Crystal record: YAlIn2F8 (P-1)

YAlIn2F8 was modelled from ScInF4 (C2/c) by replacing Sc by Lu, then replacing Lu by Al, then replacing 50% of the Al by Y in an ordered pattern.

Method
The geometry is from r2SCAN (our DFT code, 500 eV cutoff) under symmetry constraints. Single-point runs followed with the hybrid HSE06 (our DFT code). Values from PBEsol (our DFT code) follow a separate relaxation.

Computing times, on virtual CPUs of a shared Intel Xeon server
Method | k-points | One run
r2SCAN (our DFT code) | 6×6×6 | 3.6 min on 1 CPU
PBEsol (our DFT code) | 6×6×6 | 1.8 min on 1 CPU
SCAN+rVV10 (VASP) | 6×6×6 | not given
r2SCAN+rVV10 (our DFT code) | 6×6×6 | 1.9 min on 1 CPU
HSE06 (our DFT code) | 3×3×3 | 79 s on 1 CPU
DD-RSH-CAM (VASP) | 3×3×3 | not given
One run is the wall time to compute the 12-atom cell from scratch, at fixed geometry with those k-points, plus any analysis of its bands, orbitals and charges, which differs between methods. One run of DD-RSH-CAM (VASP) leaves out the run for its permittivity.

Properties
Property | Method and value
Band gap (eV) | r2SCAN gives 2.94, HSE06 gives 3.40, PBEsol gives 2.68
Formation energy (eV/atom) | r2SCAN gives −3.357, PBEsol gives −3.083
Volume per atom (Å³) | r2SCAN gives 15.75, PBEsol gives 15.74
Mean static permittivity | PBEsol gives 17.7
Bulk modulus (GPa) | PBEsol gives 24

In r2SCAN the gap is indirect; the valence edge is mainly In s; the conduction edge is mainly In p. The hybrid DD-RSH-CAM in the program VASP disagrees on the band gap, giving 4.55 eV. Local-orbital LDA in the program CP2K disagrees on the volume per atom, giving 14.42 Å³.

Stability
At 0 K, r2SCAN finds no imaginary vibration at the zone centre.

Structure
data_YAlIn2F8
_symmetry_space_group_name_H-M 'P-1'
_symmetry_Int_Tables_number 2
_cell_length_a 5.158
_cell_length_b 5.639
_cell_length_c 7.206
_cell_angle_alpha 105.91
_cell_angle_beta 109.37
_cell_angle_gamma 90.5
loop_
_atom_site_label
_atom_site_fract_x
_atom_site_fract_y
_atom_site_fract_z
F1 0.2077 0.4314 0.1901
F2 0.0289 0.9486 0.2515
F3 0.6941 0.1603 0.4216
F4 0.2186 0.2948 0.5878
Y1 0.5 0.5 0.5
Al1 0 0 0.5
In1 0.2578 0.7579 0.0125